Orthorhombic InGeBi from first principles

InGeBi was derived from InSnBi (Pnma) by replacing Sn by Ge.

Method
Structure relaxed by r2SCAN in the program VASP. Relaxed separately: PBEsol (GPAW) and the machine-learned potential MACE-MPA-0.

Computing times, on virtual CPUs of a shared Intel Xeon server
Method | k-points | One run
r2SCAN (VASP) | 4×10×3 | not given
r2SCAN (GPAW) | 4×10×3 | 14 min on 8 CPUs
PBEsol (GPAW) | 4×10×3 | 2.8 min on 4 CPUs
TM (VASP) | 4×10×3 | not given
MACE-MPA-0 | n/a | under 1 s on 1 CPU
One run is the wall time to compute the 12-atom cell from scratch, at fixed geometry with those k-points, plus any analysis of its bands, orbitals and charges, which differs between methods.

A machine-learned potential finds that this structure, once disturbed, distorts and gains at least 46 meV per atom. The density of states is a broadened average over interpolated bands, and can be 20% or more from the value at the Fermi level itself.

Structure
The crystal is orthorhombic, Pnma (No. 62), with a = 8.970 Å, b = 3.241 Å, c = 10.856 Å. Its sites are In 4c (0.048, 1/4, 0.8622); Ge 4c (0.128, 1/4, 0.3320); Bi 4c (0.313, 1/4, 0.0786).

Stability
At 0 K, MACE-MPA-0 finds a vibration that is very soft or unstable. In r2SCAN it is unstable against its elements.

Properties
Formation energy (eV/atom): r2SCAN gives 0.269, PBEsol gives 0.142, MACE-MPA-0 gives 0.159
Volume per atom (Å³): r2SCAN gives 26.30, PBEsol gives 25.15, MACE-MPA-0 gives 26.66
Density of states within 0.4 eV of E_F (states/eV per atom): r2SCAN gives 0.45, PBEsol gives 0.46

It has no band gap in r2SCAN. With 5×13×4 k-points in place of 4×10×3, r2SCAN gives a density of states within 0.4 eV of E_F of 0.51 states/eV per atom.